Computed properties of Au4Ga4Se7Te (P3m1)

Au4Ga4Se7Te was modelled from In4Ga4Se7Te (P3m1; itself made from InSe by substitution) by replacing In by Au.

Method
r2SCAN+D3(BJ): meta-GGA DFT (VASP), gave the structure
HSE06+D3(BJ): hybrid DFT (VASP), at the r2SCAN+D3(BJ) geometry
rev-vdW-DF2: plane-wave DFT (VASP), relaxed for itself

Computing times, on virtual CPUs of a shared Intel Xeon server
Method | k-points | One run
r2SCAN+D3(BJ) (VASP) | 9×9×1 | 6.9 min on 6 CPUs
rev-vdW-DF2 (VASP) | 9×9×1 | 3.7 min on 8 CPUs
TM (VASP) | 9×9×1 | 48 min on 4 CPUs
HSE06+D3(BJ) (VASP) | 8×8×1 | 62 min on 16 CPUs
One run is the wall time to compute the 16-atom cell from scratch, at fixed geometry with those k-points, plus any analysis of its bands, orbitals and charges, which differs between methods. HSE06+D3(BJ) (VASP) takes its exact exchange from every second k-point along each axis.

The cell's proportions changed by 25% as it relaxed. A machine-learned potential finds that this structure, once disturbed, distorts and gains at least 154 meV per atom. HSE06+D3(BJ) tends to make a metal's bands too wide and its moments too large, so a GGA is often nearer to measurement. The density of states is a broadened average over interpolated bands, and can be 20% or more from the value at the Fermi level itself.

Properties
Formation energy (eV/atom): r2SCAN+D3(BJ) gives −0.100, rev-vdW-DF2 gives −0.059
Volume per atom (Å³): r2SCAN+D3(BJ) gives 25.67, rev-vdW-DF2 gives 25.95
Density of states within 0.4 eV of E_F (states/eV per atom): r2SCAN+D3(BJ) gives 0.48, HSE06+D3(BJ) gives 0.39, rev-vdW-DF2 gives 0.53

It has no band gap in r2SCAN+D3(BJ), and the states at the Fermi level are mainly Se p and Au d. It has none in HSE06+D3(BJ) either.

Structure
The crystal is trigonal, P3m1 (No. 156), with a = 4.084 Å, c = 28.434 Å. Its sites are Ga 1a (0, 0, 0.2787), 1b (1/3, 2/3, 0.4529), 1a (0, 0, 0.7220), 1b (1/3, 2/3, 0.9683); Se 1c (2/3, 1/3, 0.4171), 1c (2/3, 1/3, 0.0736), 1b (1/3, 2/3, 0.3150), 1b (1/3, 2/3, 0.1668), 1c (2/3, 1/3, 0.9340), 1c (2/3, 1/3, 0.5646), 1b (1/3, 2/3, 0.8327); Au 1a (0, 0, 0.1916), 1b (1/3, 2/3, 0.0552), 1a (0, 0, 0.8093), 1b (1/3, 2/3, 0.5401); Te 1b (1/3, 2/3, 0.6781).